Relaxed structures: HCuOF

One point defect at a time was put into HCuOF: O vacancy; F vacancy. The perfect cell has 32 atoms. Its lattice was held, and the atoms relaxed.

A neutral O vacancy in HCuOF (P21/c), 32-atom cell, spin-polarized, relaxed in PBEsol:
31
Lattice="2.8839 0 4.796 0 6.3393 0 -7.1641 0 4.9998" pbc="T T T"
Cu -0.398 5.716 1.134
Cu -0.743 2.329 1.264
O -1.56 4.138 1.701
F -2.231 0.7 1.866
F 0.205 5.858 2.93
O -0.585 2.251 3.181
H 0.341 2.253 3.599
Cu -1.526 3.927 3.608
H 1.539 5.657 3.591
Cu -1.684 0.75 3.739
H -3.543 5.445 3.705
H -4.671 2.287 3.8
O -2.62 5.435 4.15
F 1.732 2.368 4.222
F -3.296 2.461 4.327
F -1.014 3.832 5.476
O -1.665 0.858 5.704
F -6.049 3.818 5.651
H -5.604 0.74 5.942
H -0.739 0.846 6.132
H 0.399 4.114 6.093
Cu -2.563 5.504 6.104
Cu -2.744 2.381 6.215
H -4.643 3.995 6.203
F -4.73 0.764 6.375
O -3.719 4.03 6.636
F -2.019 5.558 7.948
O -2.736 2.235 8.203
Cu -3.659 3.942 8.591
Cu -3.745 0.797 8.827
O -4.71 5.558 9.045

A neutral O vacancy in HCuOF (P21/c), 32-atom cell, spin-polarized, relaxed in r2SCAN:
31
Lattice="2.9652 0 4.8372 0 6.3545 0 -7.1672 0 4.9231" pbc="T T T"
Cu -0.373 5.735 1.148
Cu -0.726 2.343 1.246
O -1.588 4.13 1.692
F -2.197 0.735 1.851
F 0.179 5.858 2.954
O -0.53 2.271 3.174
H 0.376 2.261 3.571
Cu -1.495 3.945 3.597
Cu -1.652 0.762 3.715
H -4.689 2.286 3.698
H -3.512 5.463 3.692
H 1.624 5.652 3.676
O -2.617 5.471 4.125
F 1.841 2.399 4.245
F -3.224 2.46 4.304
F -1.025 3.851 5.463
F -6.089 3.799 5.576
O -1.598 0.863 5.695
H -5.525 0.715 5.904
H -0.7 0.868 6.117
H 0.473 4.134 6.148
Cu -2.51 5.522 6.08
Cu -2.697 2.402 6.176
H -4.596 4.01 6.174
F -4.66 0.749 6.323
O -3.698 4.041 6.593
F -1.98 5.537 7.909
O -2.643 2.243 8.157
Cu -3.6 3.936 8.56
Cu -3.661 0.788 8.807
O -4.647 5.557 9.015

A neutral O vacancy in HCuOF (P21/c), 32-atom cell, spin-polarized, relaxed in r2SCAN+D4:
31
Lattice="2.9495 0 4.8261 0 6.3312 0 -7.1326 0 4.9138" pbc="T T T"
Cu -0.373 5.717 1.147
Cu -0.712 2.329 1.24
O -1.579 4.113 1.686
F -2.188 0.728 1.844
F 0.179 5.83 2.954
O -0.519 2.259 3.165
H 0.386 2.251 3.565
Cu -1.485 3.93 3.588
Cu -1.642 0.758 3.708
H -4.656 2.281 3.691
H -3.503 5.442 3.682
H 1.605 5.632 3.666
O -2.608 5.449 4.116
F 1.832 2.393 4.23
F -3.209 2.453 4.29
F -1.016 3.835 5.454
F -6.06 3.781 5.572
O -1.589 0.861 5.684
H -5.507 0.725 5.886
H -0.691 0.863 6.106
H 0.467 4.115 6.13
Cu -2.506 5.506 6.068
Cu -2.685 2.394 6.164
H -4.587 3.994 6.161
F -4.646 0.757 6.317
O -3.688 4.028 6.579
F -1.975 5.522 7.897
O -2.626 2.235 8.141
Cu -3.588 3.92 8.542
Cu -3.638 0.782 8.792
O -4.631 5.534 8.997

A neutral F vacancy in HCuOF (P21/c), 32-atom cell, spin-polarized, relaxed in HSE06:
31
Lattice="2.9747 0 4.8547 0 6.4296 0 -7.1928 0 4.9425" pbc="T T T"
Cu -0.455 5.676 1.224
Cu -0.677 2.378 1.288
O -1.558 4.098 1.658
F -2.145 0.712 1.864
F 0.098 5.653 3.053
O -0.546 2.334 3.237
Cu -1.495 4.01 3.639
Cu -1.683 0.806 3.742
H 0.346 2.305 3.666
H -4.762 2.36 3.683
H 1.584 5.527 3.748
H -3.514 5.573 3.679
O -2.62 5.559 4.098
O 2.475 5.544 4.163
F 1.742 2.309 4.329
F -3.221 2.446 4.278
F -0.958 3.968 5.487
O -1.597 0.916 5.711
H -4.421 4.143 5.709
O -6.645 0.905 5.773
H -0.705 0.905 6.117
H 0.524 4.109 6.088
Cu -2.55 5.656 6.079
H -5.757 0.894 6.204
Cu -2.746 2.459 6.176
O -3.71 4.124 6.356
F -4.279 0.729 6.78
F -2.037 5.734 7.938
O -2.698 2.37 8.172
Cu -3.746 0.775 8.641
Cu -3.714 3.969 8.624

A neutral F vacancy in HCuOF (P21/c), 32-atom cell, spin-polarized, relaxed in PBEsol:
31
Lattice="2.8839 0 4.796 0 6.3393 0 -7.1641 0 4.9998" pbc="T T T"
Cu -0.453 5.578 1.221
Cu -0.624 2.39 1.277
O -1.561 4.051 1.693
F -2.185 0.712 1.847
F 0.138 5.596 3.07
O -0.577 2.292 3.239
Cu -1.533 3.943 3.647
Cu -1.68 0.785 3.729
H 0.346 2.308 3.678
H -3.555 5.478 3.681
H 1.475 5.465 3.671
H -4.712 2.341 3.752
O 2.413 5.434 4.09
O -2.628 5.468 4.115
F 1.714 2.45 4.205
F -3.316 2.419 4.278
F -0.977 3.878 5.504
O -1.641 0.898 5.696
O -6.641 0.914 5.794
H -4.513 4.088 5.8
H 0.399 4.033 6.044
H -0.714 0.881 6.116
Cu -2.592 5.573 6.078
H -5.72 0.877 6.24
Cu -2.769 2.409 6.169
O -3.748 4.065 6.411
F -4.353 0.68 6.78
F -2.084 5.573 7.961
O -2.773 2.337 8.158
Cu -3.791 0.751 8.637
Cu -3.817 3.895 8.559

A neutral F vacancy in HCuOF (P21/c), 32-atom cell, spin-polarized, relaxed in r2SCAN:
31
Lattice="2.9652 0 4.8372 0 6.3545 0 -7.1672 0 4.9231" pbc="T T T"
Cu -0.436 5.6 1.228
Cu -0.633 2.387 1.269
O -1.577 4.048 1.672
F -2.134 0.711 1.837
F 0.12 5.593 3.069
O -0.524 2.303 3.227
Cu -1.503 3.952 3.635
Cu -1.653 0.785 3.712
H -4.722 2.342 3.665
H 0.373 2.294 3.659
H -3.521 5.497 3.654
H 1.565 5.46 3.741
O -2.625 5.489 4.083
O 2.472 5.456 4.146
F -3.225 2.416 4.249
F 1.787 2.376 4.269
F -0.976 3.899 5.487
O -6.608 0.919 5.739
O -1.581 0.897 5.684
H -4.475 4.09 5.737
H -0.684 0.888 6.097
Cu -2.731 2.426 6.139
H 0.493 4.051 6.078
Cu -2.563 5.588 6.054
H -5.716 0.902 6.174
O -3.735 4.07 6.36
F -4.261 0.701 6.747
F -2.051 5.617 7.92
O -2.675 2.353 8.132
Cu -3.718 0.76 8.605
Cu -3.712 3.919 8.563

A neutral F vacancy in HCuOF (P21/c), 32-atom cell, spin-polarized, relaxed in r2SCAN+D4:
31
Lattice="2.9495 0 4.8261 0 6.3312 0 -7.1326 0 4.9138" pbc="T T T"
Cu -0.429 5.58 1.228
Cu -0.622 2.382 1.265
O -1.569 4.036 1.665
F -2.126 0.706 1.829
F 0.122 5.575 3.068
O -0.519 2.295 3.22
Cu -1.5 3.936 3.627
H -3.516 5.477 3.641
Cu -1.644 0.78 3.703
H -4.686 2.337 3.657
H 0.378 2.285 3.653
H 1.553 5.44 3.733
O 2.459 5.438 4.139
O -2.62 5.468 4.072
F -3.211 2.41 4.235
F 1.774 2.356 4.256
F -0.973 3.884 5.48
O -6.568 0.916 5.731
O -1.575 0.895 5.672
H -4.475 4.071 5.717
Cu -2.563 5.567 6.039
H -0.677 0.882 6.085
Cu -2.722 2.421 6.127
H 0.485 4.038 6.059
H -5.675 0.898 6.167
O -3.738 4.055 6.344
F -4.24 0.699 6.73
F -2.043 5.596 7.903
O -2.657 2.348 8.117
Cu -3.694 0.758 8.589
Cu -3.687 3.904 8.562
